Relaxed structures: Zr2Ti3N5

Biaxial strain was applied to Zr2Ti3N5 in the (001) plane. Positive strain is tensile. The atoms and the rest of the lattice relaxed, so that the only stress is the imposed one.

Zr2Ti3N5 (I4/mmm), relaxed in PBEsol (Quantum ESPRESSO):
{"group": "I4/mmm", "cell": {"a": 3.091, "c": 21.831}, "sites": [["N", "2b", 0, 0, 0.5], ["N", "4e", 0, 0, 0.1012], ["N", "4e", 0, 0, 0.2971], ["Ti", "2a", 0, 0, 0], ["Ti", "4e", 0, 0, 0.2036], ["Zr", "4e", 0, 0, 0.3989]]}

Zr2Ti3N5 (I4/mmm), -1.5% biaxial strain in the (001) plane, relaxed in PBEsol (Quantum ESPRESSO):
{"group": "I4/mmm", "cell": {"a": 3.045, "c": 21.973}, "sites": [["N", "2b", 0, 0, 0.5], ["N", "4e", 0, 0, 0.1014], ["N", "4e", 0, 0, 0.2975], ["Ti", "2a", 0, 0, 0], ["Ti", "4e", 0, 0, 0.204], ["Zr", "4e", 0, 0, 0.3992]]}

Zr2Ti3N5 (I4/mmm), -0.75% biaxial strain in the (001) plane, relaxed in PBEsol (Quantum ESPRESSO):
{"group": "I4/mmm", "cell": {"a": 3.068, "c": 21.903}, "sites": [["N", "2b", 0, 0, 0.5], ["N", "4e", 0, 0, 0.1013], ["N", "4e", 0, 0, 0.2973], ["Ti", "2a", 0, 0, 0], ["Ti", "4e", 0, 0, 0.2038], ["Zr", "4e", 0, 0, 0.3991]]}

Zr2Ti3N5 (I4/mmm), +0.75% biaxial strain in the (001) plane, relaxed in PBEsol (Quantum ESPRESSO):
{"group": "I4/mmm", "cell": {"a": 3.115, "c": 21.758}, "sites": [["N", "2b", 0, 0, 0.5], ["N", "4e", 0, 0, 0.1011], ["N", "4e", 0, 0, 0.2969], ["Ti", "2a", 0, 0, 0], ["Ti", "4e", 0, 0, 0.2035], ["Zr", "4e", 0, 0, 0.3988]]}

Zr2Ti3N5 (I4/mmm), +1.5% biaxial strain in the (001) plane, relaxed in PBEsol (Quantum ESPRESSO):
{"group": "I4/mmm", "cell": {"a": 3.138, "c": 21.684}, "sites": [["N", "2b", 0, 0, 0.5], ["N", "4e", 0, 0, 0.101], ["N", "4e", 0, 0, 0.2968], ["Ti", "2a", 0, 0, 0], ["Ti", "4e", 0, 0, 0.2033], ["Zr", "4e", 0, 0, 0.3987]]}

Zr2Ti3N5 (I4/mmm), +1.5% biaxial strain in the (001) plane, other dimensions held, relaxed in PBEsol (Quantum ESPRESSO):
{"group": "I4/mmm", "cell": {"a": 3.138, "c": 21.832}, "sites": [["N", "2b", 0, 0, 0.5], ["N", "4e", 0, 0, 0.1011], ["N", "4e", 0, 0, 0.2969], ["Ti", "2a", 0, 0, 0], ["Ti", "4e", 0, 0, 0.2035], ["Zr", "4e", 0, 0, 0.3988]]}
